Relaxed structures: Hf4CN3

The amount of Zr in Hf4CN3 was varied, by putting it in place of one Hf atom (next to 2 C and 4 N) in cells of 32, 16 and 8 atoms. In each cell the atoms and the lattice relaxed.

Hf4CN3 (Cmmm), relaxed in WC (Quantum ESPRESSO):
{"group": "Cmmm", "cell": {"a": 6.414, "b": 9.066, "c": 3.209}, "sites": [["C", "2d", 0, 0, 0.5], ["Hf", "4g", 0.2472, 0, 0], ["Hf", "4j", 0, 0.248, 0.5], ["N", "2c", 0, 0.5, 0.5], ["N", "4e", 0.25, 0.25, 0]]}

Zr substituting for Hf (next to 2 C and 4 N) in Hf4CN3 (Cmmm), 6.25% Zr, relaxed in r2SCAN (VASP):
{"group": "Fmm2", "cell": {"a": 6.434, "b": 18.188, "c": 12.868}, "sites": [["C", "8b", 0.25, 0.25, 0.2499], ["C", "8d", 0.2475, 0, 0.0011], ["Hf", "4a", 0, 0, 0.1234], ["Hf", "4a", 0, 0, 0.6229], ["Hf", "4a", 0, 0, 0.8768], ["Hf", "8c", 0, 0.2499, 0.8731], ["Hf", "8c", 0, 0.25, 0.627], ["Hf", "16e", 0.2497, 0.1234, 0.4997], ["Hf", "16e", 0.2497, 0.1262, 0.2503], ["N", "8b", 0.25, 0.25, 0.0002], ["N", "8c", 0, 0.125, 0.8751], ["N", "8c", 0, 0.1251, 0.6249], ["N", "8c", 0, 0.1252, 0.1251], ["N", "8c", 0, 0.1269, 0.3753], ["N", "8d", 0.2459, 0, 0.7483], ["Zr", "4a", 0, 0, 0.3766]]}

Zr substituting for Hf (next to 2 C and 4 N) in Hf4CN3 (Cmmm), 6.25% Zr, relaxed in PBEsol (VASP):
{"group": "Fmm2", "cell": {"a": 6.404, "b": 18.096, "c": 12.796}, "sites": [["C", "8b", 0.25, 0.25, 0.25], ["C", "8d", 0.248, 0, 0.0009], ["Hf", "4a", 0, 0, 0.124], ["Hf", "4a", 0, 0, 0.6234], ["Hf", "4a", 0, 0, 0.8762], ["Hf", "8c", 0, 0.2499, 0.8737], ["Hf", "8c", 0, 0.25, 0.6264], ["Hf", "16e", 0.2497, 0.1259, 0.2502], ["Hf", "16e", 0.2498, 0.1239, 0.4998], ["N", "8b", 0.25, 0.25, 0.0002], ["N", "8c", 0, 0.1249, 0.875], ["N", "8c", 0, 0.1251, 0.625], ["N", "8c", 0, 0.1251, 0.1251], ["N", "8c", 0, 0.1265, 0.3753], ["N", "8d", 0.2464, 0, 0.7486], ["Zr", "4a", 0, 0, 0.376]]}

Zr substituting for Hf (next to 2 C and 4 N) in Hf4CN3 (Cmmm), 12.5% Zr, relaxed in r2SCAN (VASP):
16
Lattice="3.2209 -4.5536 3.2183 3.2209 4.5536 3.2183 -3.2209 4.5536 3.2183" pbc="T T T"
C 0.013 0 1.62
Hf 0.001 2.251 1.608
N 1.615 -2.249 3.218
Hf 1.589 0 3.218
N 1.615 2.249 3.218
N -1.61 2.277 3.218
Hf -1.635 4.554 3.218
Zr 1.631 4.554 3.218
C 0.013 0 4.816
N 3.203 0 4.806
Hf 0.001 2.251 4.829
Hf 3.221 2.303 4.826
N -0.018 4.554 4.849
N 1.611 2.277 6.437
Hf 1.635 4.554 6.437
Hf 3.221 2.303 8.047

Zr substituting for Hf (next to 2 C and 4 N) in Hf4CN3 (Cmmm), 12.5% Zr, relaxed in PBEsol (VASP):
16
Lattice="3.2026 -4.5293 3.2023 3.2026 4.5293 3.2023 -3.2026 4.5293 3.2023" pbc="T T T"
C 0.011 0 1.61
Hf 0.001 2.246 1.601
N 1.605 -2.242 3.202
Hf 1.585 0 3.202
N 1.605 2.242 3.202
N -1.601 2.265 3.202
Hf -1.618 4.529 3.202
Zr 1.615 4.529 3.202
C 0.011 0 4.795
N 3.187 0 4.784
Hf 0.001 2.246 4.804
Hf 3.203 2.283 4.803
N -0.016 4.529 4.823
N 1.602 2.265 6.405
Hf 1.619 4.529 6.405
Hf 3.203 2.283 8.006

Zr substituting for Hf (next to 2 C and 4 N) in Hf4CN3 (Cmmm), 25% Zr, relaxed in r2SCAN (VASP) (doubtful):
8
Lattice="0 0 3.2263 3.2288 -4.5605 0 3.2288 4.5605 0" pbc="T T T"
N 1.619 -2.253 0
Hf 1.593 0 0
Zr 4.863 0 0
N 1.619 2.253 0
Hf 3.23 -2.306 1.613
C 0.027 0 1.613
N 3.191 0 1.613
Hf 3.23 2.306 1.613

Zr substituting for Hf (next to 2 C and 4 N) in Hf4CN3 (Cmmm), 25% Zr, relaxed in PBEsol (VASP):
8
Lattice="0 0 3.2093 3.2096 -4.5343 0 3.2096 4.5343 0" pbc="T T T"
N 1.609 -2.244 0
Hf 1.59 0 0
Zr 4.828 0 0
N 1.609 2.244 0
Hf 3.211 -2.284 1.605
C 0.022 0 1.605
N 3.178 0 1.605
Hf 3.211 2.284 1.605

Zr substituting for Hf (next to 2 C and 4 N) in Hf4CN3 (Cmmm), 25% Zr, relaxed in WC (Quantum ESPRESSO):
8
Lattice="0 0 3.2181 3.2184 -4.5472 0 3.2184 4.5472 0" pbc="T T T"
N 1.613 -2.253 0
Hf 1.593 0 0
Zr 4.842 0 0
N 1.613 2.253 0
Hf 3.22 -2.291 1.609
C 0.02 0 1.609
N 3.189 0 1.609
Hf 3.22 2.291 1.609
